Relaxed structures: Mn

Films of Mn with (001) faces were cut to different thicknesses. Each has the bulk's composition, and bare surfaces. The in-plane lattice was held at the bulk's, and all atoms relaxed.

Mn (P4132), relaxed in LDA (Quantum ESPRESSO):
{"group": "P4_132", "cell": {"a": 5.892}, "sites": [["Mn", "8c", 0.053, 0.053, 0.053], ["Mn", "12d", 0.0529, 0.875, 0.6971]]}

The (001) surface of Mn (P4132), 4.4 Å film, relaxed in LDA (Quantum ESPRESSO) (doubtful):
15
Lattice="5.8918 0 0 0 5.8918 0 0 0 16.7974" pbc="T T F"
Mn 3.972 4.79 6.597
Mn 0.431 3.673 6.868
Mn 1.767 5.641 7.241
Mn 3.461 1.243 7.426
Mn 2.698 3.31 7.364
Mn 5.453 5.625 7.82
Mn 0.796 1.741 7.877
Mn 4.742 3.269 8.399
Mn 3.214 5.214 8.92
Mn 1.206 3.98 8.978
Mn 4.782 1.225 9.433
Mn 2.716 1.988 9.372
Mn 1.222 0.294 9.556
Mn 5.146 4.85 9.93
Mn 0.371 2.499 10.201

The (001) surface of Mn (P4132), 5.9 Å film, relaxed in LDA (Quantum ESPRESSO) (doubtful):
20
Lattice="5.8918 0 0 0 5.8918 0 0 0 18.2707" pbc="T T F"
Mn 3.919 4.772 6.626
Mn 0.391 3.606 6.793
Mn 2.616 3.266 7.283
Mn 1.766 5.772 7.337
Mn 3.525 1.23 7.422
Mn 0.674 1.745 7.91
Mn 5.444 5.515 7.885
Mn 4.675 3.241 8.465
Mn 1.124 4.062 8.867
Mn 3.273 5.089 8.906
Mn 4.768 1.116 9.404
Mn 2.619 2.143 9.365
Mn 1.217 0.295 9.805
Mn 0.448 2.569 10.386
Mn 5.218 4.69 10.36
Mn 2.367 4.176 10.848
Mn 4.126 2.826 10.934
Mn 3.276 0.32 10.988
Mn 5.501 0.66 11.478
Mn 1.973 1.826 11.645

The (001) surface of Mn (P4132), 7.4 Å film, relaxed in LDA (Quantum ESPRESSO) (doubtful):
25
Lattice="5.8918 0 0 0 5.8918 0 0 0 19.744" pbc="T T F"
Mn 3.966 4.763 6.673
Mn 0.299 3.601 6.773
Mn 2.655 3.225 7.266
Mn 1.941 0.088 7.402
Mn 3.847 1.294 7.44
Mn 0.57 1.798 7.887
Mn 5.571 5.56 7.907
Mn 4.657 3.31 8.575
Mn 1.171 4.062 8.754
Mn 3.331 5.101 8.902
Mn 2.587 2.025 9.284
Mn 4.801 1.089 9.512
Mn 1.253 0.22 9.872
Mn 0.384 2.563 10.232
Mn 5.34 4.778 10.46
Mn 2.263 4.034 10.842
Mn 3.303 0.302 10.99
Mn 4.055 2.708 11.169
Mn 1.805 1.794 11.837
Mn 5.567 0.903 11.857
Mn 0.179 3.518 12.304
Mn 1.385 5.423 12.342
Mn 4.14 4.71 12.478
Mn 3.764 1.174 12.971
Mn 2.602 3.399 13.071
